Computed properties of SnBiSbS4 (I-4m2)

This crystal was built from SnBiSbTe4 (I-4m2; itself made from GeSb2Te4 by substitution) by replacing Te by S.

Method
PBE: plane-wave DFT (GPAW), gave the structure
PET-OMAD-S: machine-learned potential, relaxed for itself

Computing times, on virtual CPUs of a shared server
Method | k-points | One run
PBE (GPAW) | 5×5×5 | 4.6 min on 2 CPUs
SCAN (VASP) | 5×5×5 | not given
PET-OMAD-S | n/a | under 1 s on 1 CPU
One run is the wall time to compute the 7-atom cell from scratch, at fixed geometry with those k-points, plus any analysis of its bands, orbitals and charges, which differs between methods.

A machine-learned potential finds that this structure, once disturbed, distorts and gains at least 38 meV per atom. The formation energy's elemental references include the S8 molecule.

Structure
The crystal is tetragonal (I-4m2). Its primitive cell in extended XYZ format, in Å:
7
Lattice="-2.8333 2.8333 5.6331 2.8333 -2.8333 5.6331 2.8333 2.8333 -5.6331" pbc="T T T"
Sn 0 0 0
Sb 0 0 5.633
S 0 2.833 0.004
S 0 0 2.922
S 0 2.833 5.629
S 0 0 8.344
Bi 2.833 0 2.817

Sn has 6 S at 2.83 to 2.92 Å; Bi has 6 S at 2.82 to 2.84 Å; Sb has 6 S at 2.71 to 2.83 Å.

Stability
At 0 K, PET-OMAD-S finds it unstable, with imaginary vibration at the zone centre (down to 99i cm⁻¹).

Properties
Property | Method and value
Formation energy (eV/atom) | PBE gives −0.250, PET-OMAD-S gives −0.299
Volume per atom (Å³) | PBE gives 25.84, PET-OMAD-S gives 24.45

It has no band gap in PBE.